Relaxed structures: Sb2SeTe2

In Sb2SeTe2, one Sb atom in 14 was replaced by Ga, Ag or In. All runs used one cell of 35 atoms, in which the atoms and the lattice relaxed.

Ga substituting for Sb in Sb2SeTe2 (R-3m), 1 in 14, relaxed in r2SCAN+D3(BJ):
{"group": "R3", "cell": {"a": 11.052, "c": 30.458}, "sites": [["Ga", "3a", 0, 0, 0.6732], ["Sb", "3a", 0, 0, 0.8932], ["Sb", "9b", 0.0484, 0.8076, 0.3449], ["Sb", "9b", 0.0493, 0.8122, 0.5613], ["Sb", "9b", 0.1429, 0.4256, 0.6786], ["Sb", "9b", 0.1464, 0.4292, 0.8939], ["Se", "3a", 0, 0, 0.2851], ["Se", "9b", 0.0479, 0.8087, 0.9521], ["Se", "9b", 0.1579, 0.4473, 0.2886], ["Te", "3a", 0, 0, 0.0681], ["Te", "3a", 0, 0, 0.5032], ["Te", "9b", 0.0442, 0.822, 0.7302], ["Te", "9b", 0.0447, 0.8081, 0.1707], ["Te", "9b", 0.1409, 0.4277, 0.5036], ["Te", "9b", 0.1432, 0.4271, 0.0684]]}

Ga substituting for Sb in Sb2SeTe2 (R-3m), 1 in 14, relaxed in rVV10:
{"group": "R3", "cell": {"a": 11.301, "c": 30.365}, "sites": [["Ga", "3a", 0, 0, 0.9626], ["Sb", "3a", 0, 0, 0.1773], ["Sb", "9b", 0.0486, 0.8111, 0.8454], ["Sb", "9b", 0.0488, 0.8082, 0.6321], ["Sb", "9b", 0.1432, 0.4263, 0.9657], ["Sb", "9b", 0.1442, 0.4291, 0.1781], ["Se", "3a", 0, 0, 0.5711], ["Se", "9b", 0.0491, 0.8098, 0.2379], ["Se", "9b", 0.1542, 0.4426, 0.5734], ["Te", "3a", 0, 0, 0.3566], ["Te", "3a", 0, 0, 0.7866], ["Te", "9b", 0.0446, 0.8202, 0.0192], ["Te", "9b", 0.0446, 0.8073, 0.4535], ["Te", "9b", 0.1411, 0.4275, 0.7867], ["Te", "9b", 0.1431, 0.4271, 0.3566]]}

Ag substituting for Sb in Sb2SeTe2 (R-3m), 1 in 14, relaxed in r2SCAN+D3(BJ):
{"group": "R3", "cell": {"a": 11.023, "c": 30.244}, "sites": [["Ag", "3a", 0, 0, 0.3229], ["Sb", "3a", 0, 0, 0.1067], ["Sb", "9b", 0.0433, 0.2355, 0.7727], ["Sb", "9b", 0.0519, 0.2422, 0.9876], ["Sb", "9b", 0.1379, 0.7122, 0.321], ["Sb", "9b", 0.1432, 0.7137, 0.1063], ["Se", "3a", 0, 0, 0.7158], ["Se", "9b", 0.0452, 0.2333, 0.3804], ["Se", "9b", 0.1406, 0.712, 0.7147], ["Te", "3a", 0, 0, 0.498], ["Te", "3a", 0, 0, 0.9311], ["Te", "9b", 0.0444, 0.2372, 0.5977], ["Te", "9b", 0.0486, 0.2382, 0.1638], ["Te", "9b", 0.1426, 0.7136, 0.4976], ["Te", "9b", 0.1443, 0.7137, 0.9333]]}

Ag substituting for Sb in Sb2SeTe2 (R-3m), 1 in 14, relaxed in rVV10:
{"group": "R3", "cell": {"a": 11.307, "c": 30.034}, "sites": [["Ag", "3a", 0, 0, 0.5357], ["Sb", "3a", 0, 0, 0.7487], ["Sb", "9b", 0.0459, 0.8052, 0.2044], ["Sb", "9b", 0.0467, 0.8098, 0.4162], ["Sb", "9b", 0.1417, 0.4303, 0.7492], ["Sb", "9b", 0.1427, 0.4246, 0.5375], ["Se", "3a", 0, 0, 0.1417], ["Se", "9b", 0.0473, 0.8086, 0.8092], ["Se", "9b", 0.1472, 0.4352, 0.1438], ["Te", "3a", 0, 0, 0.3569], ["Te", "3a", 0, 0, 0.9286], ["Te", "9b", 0.0462, 0.8087, 0.023], ["Te", "9b", 0.0469, 0.8132, 0.5934], ["Te", "9b", 0.1404, 0.4287, 0.9289], ["Te", "9b", 0.144, 0.4284, 0.3572]]}

In substituting for Sb in Sb2SeTe2 (R-3m), 1 in 14, relaxed in r2SCAN+D3(BJ):
{"group": "R3", "cell": {"a": 11.094, "c": 30.52}, "sites": [["In", "3a", 0, 0, 0.9608], ["Sb", "3a", 0, 0, 0.1791], ["Sb", "9b", 0.0456, 0.8071, 0.6305], ["Sb", "9b", 0.0493, 0.812, 0.8469], ["Sb", "9b", 0.1439, 0.4274, 0.9638], ["Sb", "9b", 0.1471, 0.4295, 0.1793], ["Se", "3a", 0, 0, 0.5708], ["Se", "9b", 0.0471, 0.8089, 0.2378], ["Se", "9b", 0.1522, 0.4398, 0.5727], ["Te", "3a", 0, 0, 0.3531], ["Te", "3a", 0, 0, 0.7894], ["Te", "9b", 0.0469, 0.8095, 0.4566], ["Te", "9b", 0.0469, 0.8112, 0.0182], ["Te", "9b", 0.1412, 0.4282, 0.7896], ["Te", "9b", 0.142, 0.4282, 0.3535]]}

In substituting for Sb in Sb2SeTe2 (R-3m), 1 in 14, relaxed in rVV10:
{"group": "R3", "cell": {"a": 11.345, "c": 30.389}, "sites": [["In", "3a", 0, 0, 0.3231], ["Sb", "3a", 0, 0, 0.1083], ["Sb", "9b", 0.0497, 0.239, 0.9869], ["Sb", "9b", 0.0499, 0.2373, 0.7746], ["Sb", "9b", 0.1407, 0.7126, 0.3203], ["Sb", "9b", 0.1445, 0.7156, 0.1072], ["Se", "3a", 0, 0, 0.7148], ["Se", "9b", 0.0461, 0.229, 0.3799], ["Se", "9b", 0.1427, 0.7145, 0.7145], ["Te", "3a", 0, 0, 0.499], ["Te", "3a", 0, 0, 0.9297], ["Te", "9b", 0.0466, 0.2385, 0.1656], ["Te", "9b", 0.0473, 0.2387, 0.5961], ["Te", "9b", 0.1425, 0.7136, 0.4987], ["Te", "9b", 0.1443, 0.7136, 0.9312]]}
